Computed properties of Li3MgTl4 (P-4m2)

Li3MgTl4 was built from Li3MgIn4 (P-4m2; itself made from LiIn by substitution) by replacing In by Tl.

Method
Structure relaxed by r2SCAN in the program VASP. Relaxed separately: the machine-learned potential PET-OMAD-S.

Computing times, on virtual CPUs of a shared Intel Xeon server
Method | k-points | One run
r2SCAN (VASP) | 7×7×6 | 6.6 min on 1 CPU
PET-OMAD-S | n/a | under 1 s on 1 CPU
One run is the wall time to compute the 8-atom cell from scratch, at fixed geometry with those k-points, plus any analysis of its bands, orbitals and charges, which differs between methods.

A machine-learned potential finds that this structure, once disturbed, distorts and gains at least 62 meV per atom. The density of states is a broadened average over interpolated bands, and can be 20% or more from the value at the Fermi level itself.

Structure
{"space_group": "P-4m2 (No. 115)", "abc_angstrom": [5.509, 5.509, 6.057], "angles": [90, 90, 90], "sites": [["Li", "1d", 0, 0, 0.5], ["Li", "2g", 0.5, 0, 0.2571], ["Mg", "1b", 0.5, 0.5, 0], ["Tl", "1a", 0, 0, 0], ["Tl", "2g", 0, 0.5, 0.2458], ["Tl", "1c", 0.5, 0.5, 0.5]]}

Stability
At 0 K, PET-OMAD-S finds it unstable, with imaginary vibration at the zone centre (down to 41i cm⁻¹).

Properties
Method | Formation energy (eV/atom) | Volume per atom (Å³) | Density of states at E_F (states/eV per atom)
r2SCAN | −0.112 | 22.98 | 0.40
PET-OMAD-S | −0.134 | 22.58 | n/a

It has no band gap in r2SCAN, and the states at the Fermi level are mainly Tl p and Tl s.